Relaxed structures: K2SnCl6

A uniaxial stress strained K2SnCl6 along [110]. Positive strain is tensile. The atoms and the rest of the lattice relaxed, so that the only stress is the imposed one.

K2SnCl6 (Fm-3m), unstable to distortion according to a learned potential, relaxed in LDA (GPAW):
{"group": "Fm-3m", "cell": {"a": 9.623}, "sites": [["Cl", "24e", 0, 0, 0.2509], ["K", "8c", 0.25, 0.25, 0.25], ["Sn", "4a", 0, 0, 0]]}

K2SnCl6 (Fm-3m), unstable to distortion according to a learned potential, relaxed in PW91 (VASP):
{"group": "Fm-3m", "cell": {"a": 10.231}, "sites": [["Cl", "24e", 0, 0, 0.241], ["K", "8c", 0.25, 0.25, 0.25], ["Sn", "4a", 0, 0, 0]]}

K2SnCl6 (Fm-3m), -1.2% uniaxial strain along [110], relaxed in LDA (GPAW):
{"group": "Immm", "cell": {"a": 6.722, "b": 6.809, "c": 9.684}, "sites": [["Cl", "4i", 0, 0, 0.2497], ["Cl", "8n", 0.2471, 0.2488, 0.5], ["K", "4j", 0, 0.5, 0.2487], ["Sn", "2a", 0, 0, 0]]}

K2SnCl6 (Fm-3m), -1.2% uniaxial strain along [110], relaxed in PW91 (VASP):
{"group": "Immm", "cell": {"a": 7.148, "b": 7.242, "c": 10.289}, "sites": [["Cl", "4i", 0, 0, 0.2399], ["Cl", "8n", 0.2433, 0.241, 0], ["K", "4j", 0, 0.5, 0.249], ["Sn", "2a", 0, 0, 0]]}

K2SnCl6 (Fm-3m), +1.2% uniaxial strain along [110], relaxed in LDA (GPAW):
{"group": "Immm", "cell": {"a": 6.801, "b": 6.886, "c": 9.562}, "sites": [["Cl", "4i", 0, 0, 0.2523], ["Cl", "8n", 0.2493, 0.2511, 0.5], ["K", "4j", 0, 0.5, 0.2489], ["Sn", "2a", 0, 0, 0]]}

K2SnCl6 (Fm-3m), +1.2% uniaxial strain along [110], relaxed in PW91 (VASP):
{"group": "Immm", "cell": {"a": 7.224, "b": 7.321, "c": 10.177}, "sites": [["Cl", "4i", 0, 0, 0.2421], ["Cl", "8n", 0.2412, 0.2387, 0], ["K", "4j", 0, 0.5, 0.2496], ["Sn", "2a", 0, 0, 0]]}

K2SnCl6 (Fm-3m), +2.4% uniaxial strain along [110], relaxed in LDA (GPAW):
{"group": "Immm", "cell": {"a": 6.8, "b": 6.967, "c": 9.492}, "sites": [["Cl", "4i", 0, 0, 0.2538], ["Cl", "8n", 0.2494, 0.2533, 0.5], ["K", "4j", 0, 0.5, 0.248], ["Sn", "2a", 0, 0, 0]]}

K2SnCl6 (Fm-3m), +2.4% uniaxial strain along [110], relaxed in PW91 (VASP):
{"group": "Immm", "cell": {"a": 7.216, "b": 7.408, "c": 10.123}, "sites": [["Cl", "4i", 0, 0, 0.2432], ["Cl", "8n", 0.2414, 0.2364, 0], ["K", "4j", 0, 0.5, 0.2493], ["Sn", "2a", 0, 0, 0]]}

K2SnCl6 (Fm-3m), +2.4% uniaxial strain along [110], other dimensions held, relaxed in LDA (GPAW):
{"group": "Immm", "cell": {"a": 6.804, "b": 6.967, "c": 9.622}, "sites": [["Cl", "4i", 0, 0, 0.2511], ["Cl", "8n", 0.2495, 0.2532, 0.5], ["K", "4j", 0, 0.5, 0.2479], ["Sn", "2a", 0, 0, 0]]}

K2SnCl6 (Fm-3m), +2.4% uniaxial strain along [110], other dimensions held, relaxed in PW91 (VASP):
{"group": "Immm", "cell": {"a": 7.234, "b": 7.408, "c": 10.231}, "sites": [["Cl", "4i", 0, 0, 0.241], ["Cl", "8n", 0.2408, 0.2363, 0], ["K", "4j", 0, 0.5, 0.2495], ["Sn", "2a", 0, 0, 0]]}
